Relaxed structures: InAl2GaAs2Sb2

In InAl2GaAs2Sb2, every Sb atom was replaced by P or Bi. Each began in the structure of InAl2GaAs2Sb2, and the atoms and the lattice relaxed within its symmetry.

InAl2GaAs2Sb2 (Cm), relaxed in SCAN+rVV10 (VASP):
{"group": "Cm", "cell": {"a": 15.648, "b": 4.236, "c": 7.314, "beta": 117.33}, "sites": [["Al", "2a", 0.0095, 0.5, 0.8575], ["Al", "2a", 0.2495, 0, 0.9281], ["As", "2a", 0.1915, 0.5, 0.0292], ["As", "2a", 0.4275, 0, 0.0767], ["Ga", "2a", 0.2519, 0.5, 0.4099], ["In", "2a", 0.4916, 0.5, 0.3085], ["Sb", "2a", 0.1898, 0, 0.521], ["Sb", "2a", 0.4407, 0.5, 0.6212]]}

InAl2GaAs2P2 (Cm), relaxed in r2SCAN (VASP):
{"group": "Cm", "cell": {"a": 14.909, "b": 3.992, "c": 6.932, "beta": 117.6}, "sites": [["Al", "2a", 0.2466, 0, 0.5841], ["Al", "2a", 0.4964, 0, 0.1674], ["As", "2a", 0.1844, 0.5, 0.3499], ["As", "2a", 0.4306, 0, 0.7769], ["Ga", "2a", 0.2546, 0.5, 0.0839], ["In", "2a", 0.0055, 0, 0.6671], ["P", "2a", 0.1978, 0, 0.8657], ["P", "2a", 0.436, 0.5, 0.2569]]}

InAl2GaAs2P2 (Cm), relaxed in PBEsol (VASP):
{"group": "Cm", "cell": {"a": 14.878, "b": 3.989, "c": 6.92, "beta": 117.59}, "sites": [["Al", "2a", 0.0039, 0.5, 0.8325], ["Al", "2a", 0.2539, 0.5, 0.4165], ["As", "2a", 0.0693, 0.5, 0.2239], ["As", "2a", 0.3158, 0, 0.6512], ["Ga", "2a", 0.2452, 0, 0.9161], ["In", "2a", 0.494, 0.5, 0.3324], ["P", "2a", 0.0641, 0, 0.7424], ["P", "2a", 0.3019, 0.5, 0.1331]]}

InAl2GaAs2Bi2 (Cm), relaxed in PBEsol (VASP):
{"group": "Cm", "cell": {"a": 15.847, "b": 4.316, "c": 7.449, "beta": 117.09}, "sites": [["Al", "2a", 0.0115, 0.5, 0.867], ["Al", "2a", 0.2475, 0, 0.9302], ["As", "2a", 0.192, 0.5, 0.0316], ["As", "2a", 0.4247, 0, 0.0744], ["Bi", "2a", 0.1894, 0, 0.52], ["Bi", "2a", 0.4443, 0.5, 0.6251], ["Ga", "2a", 0.2533, 0.5, 0.4058], ["In", "2a", 0.4892, 0.5, 0.298]]}

InAl2GaAs2Bi2 (Cm), relaxed in SCAN+rVV10 (VASP):
{"group": "Cm", "cell": {"a": 15.799, "b": 4.296, "c": 7.428, "beta": 117.0}, "sites": [["Al", "2a", 0.0123, 0.5, 0.8672], ["Al", "2a", 0.2501, 0, 0.9298], ["As", "2a", 0.1927, 0.5, 0.0279], ["As", "2a", 0.4269, 0, 0.0776], ["Bi", "2a", 0.1886, 0, 0.5184], ["Bi", "2a", 0.4417, 0.5, 0.6259], ["Ga", "2a", 0.2511, 0.5, 0.4012], ["In", "2a", 0.4887, 0.5, 0.3038]]}

InAl2GaAs2Bi2 (Cm), held on the lattice of InAl2GaAs2Sb2, relaxed in r2SCAN (VASP):
{"group": "Cm", "cell": {"a": 15.72, "b": 4.254, "c": 7.347, "beta": 117.37}, "sites": [["Al", "2a", 0.0116, 0.5, 0.8669], ["Al", "2a", 0.2477, 0, 0.9317], ["As", "2a", 0.1918, 0.5, 0.0315], ["As", "2a", 0.4239, 0, 0.0714], ["Bi", "2a", 0.1894, 0, 0.5214], ["Bi", "2a", 0.4444, 0.5, 0.6245], ["Ga", "2a", 0.2537, 0.5, 0.4073], ["In", "2a", 0.4893, 0.5, 0.2973]]}

InAl2GaAs2Bi2 (Cm), held on the lattice of InAl2GaAs2Sb2, relaxed in PBEsol (VASP):
{"group": "Cm", "cell": {"a": 15.681, "b": 4.247, "c": 7.326, "beta": 117.43}, "sites": [["Al", "2a", 0.0122, 0.5, 0.8684], ["Al", "2a", 0.245, 0, 0.9309], ["As", "2a", 0.1922, 0.5, 0.0356], ["As", "2a", 0.4218, 0, 0.0676], ["Bi", "2a", 0.1892, 0, 0.5214], ["Bi", "2a", 0.4468, 0.5, 0.6239], ["Ga", "2a", 0.2557, 0.5, 0.4121], ["In", "2a", 0.489, 0.5, 0.2921]]}
